Relaxed structures: ScTiSi

In ScTiSi, a fraction x of the Si atoms was replaced by Ge. Every composition used one cell of 12 atoms with 4 of these sites, and the atoms and the lattice relaxed.

ScTiSi (P4/nmm), relaxed in PBEsol (VASP):
{"group": "P4/nmm", "origin": 2, "cell": {"a": 3.839, "c": 7.173}, "sites": [["Sc", "2c", 0.25, 0.25, 0.6542], ["Si", "2c", 0.25, 0.25, 0.2577], ["Ti", "2a", 0.25, 0.75, 0]]}

Sc4Ti4Si3Ge (I4mm), relaxed in PBEsol (VASP):
{"group": "I4mm", "cell": {"a": 5.437, "c": 14.382}, "sites": [["Ge", "2a", 0, 0, 0.1188], ["Sc", "2a", 0, 0, 0.4228], ["Sc", "2a", 0, 0, 0.9217], ["Sc", "4b", 0, 0.5, 0.0768], ["Si", "2a", 0, 0, 0.6215], ["Si", "4b", 0, 0.5, 0.379], ["Ti", "8c", 0.2495, 0.2495, 0.7509]]}

Sc2Ti2SiGe (Imma), relaxed in PBEsol (VASP):
{"group": "Imma", "cell": {"a": 5.444, "b": 5.444, "c": 14.42}, "sites": [["Ge", "4e", 0, 0.25, 0.8685], ["Sc", "4e", 0, 0.25, 0.1732], ["Sc", "4e", 0, 0.25, 0.6719], ["Si", "4e", 0, 0.25, 0.3713], ["Ti", "8f", 0.2489, 0, 0.5]]}

Sc4Ti4SiGe3 (I4mm), relaxed in PBEsol (VASP):
{"group": "I4mm", "cell": {"a": 5.451, "c": 14.457}, "sites": [["Ge", "2a", 0, 0, 0.3818], ["Ge", "4b", 0, 0.5, 0.1189], ["Sc", "2a", 0, 0, 0.0764], ["Sc", "2a", 0, 0, 0.5778], ["Sc", "4b", 0, 0.5, 0.4219], ["Si", "2a", 0, 0, 0.8789], ["Ti", "8c", 0.2495, 0.2495, 0.7509]]}

ScTiGe (P4/nmm), relaxed in PBEsol (VASP):
{"group": "P4/nmm", "origin": 2, "cell": {"a": 3.859, "c": 7.248}, "sites": [["Ge", "2c", 0.25, 0.25, 0.2628], ["Sc", "2c", 0.25, 0.25, 0.6556], ["Ti", "2a", 0.25, 0.75, 0]]}
